Relaxed structures: Fe2Ni4GeSi

Biaxial strain was applied to Fe2Ni4GeSi in the (001) plane. Positive strain is tensile. The atoms and the rest of the lattice relaxed, so that the only stress is the imposed one.

Fe2Ni4GeSi (P4/mmm), spin-polarized, relaxed in LDA (VASP):
{"group": "P4/mmm", "cell": {"a": 3.501, "c": 6.936}, "sites": [["Fe", "1a", 0, 0, 0], ["Fe", "1d", 0.5, 0.5, 0.5], ["Ge", "1c", 0.5, 0.5, 0], ["Ni", "4i", 0, 0.5, 0.2561], ["Si", "1b", 0, 0, 0.5]]}

Fe2Ni4GeSi (P4/mmm), -1% biaxial strain in the (001) plane, spin-polarized, relaxed in LDA (VASP):
{"group": "P4/mmm", "cell": {"a": 3.466, "c": 7.022}, "sites": [["Fe", "1a", 0, 0, 0], ["Fe", "1d", 0.5, 0.5, 0.5], ["Ge", "1c", 0.5, 0.5, 0], ["Ni", "4i", 0, 0.5, 0.256], ["Si", "1b", 0, 0, 0.5]]}

Fe2Ni4GeSi (P4/mmm), +1% biaxial strain in the (001) plane, spin-polarized, relaxed in LDA (VASP):
{"group": "P4/mmm", "cell": {"a": 3.536, "c": 6.84}, "sites": [["Fe", "1a", 0, 0, 0], ["Fe", "1d", 0.5, 0.5, 0.5], ["Ge", "1c", 0.5, 0.5, 0], ["Ni", "4i", 0, 0.5, 0.2563], ["Si", "1b", 0, 0, 0.5]]}

Fe2Ni4GeSi (P4/mmm), +2% biaxial strain in the (001) plane, spin-polarized, relaxed in LDA (VASP):
{"group": "P4/mmm", "cell": {"a": 3.571, "c": 6.737}, "sites": [["Fe", "1a", 0, 0, 0], ["Fe", "1d", 0.5, 0.5, 0.5], ["Ge", "1c", 0.5, 0.5, 0], ["Ni", "4i", 0, 0.5, 0.2565], ["Si", "1b", 0, 0, 0.5]]}

Fe2Ni4GeSi (P4/mmm), +2% biaxial strain in the (001) plane, other dimensions held, spin-polarized, relaxed in LDA (VASP):
{"group": "P4/mmm", "cell": {"a": 3.571, "c": 6.936}, "sites": [["Fe", "1a", 0, 0, 0], ["Fe", "1d", 0.5, 0.5, 0.5], ["Ge", "1c", 0.5, 0.5, 0], ["Ni", "4i", 0, 0.5, 0.2569], ["Si", "1b", 0, 0, 0.5]]}
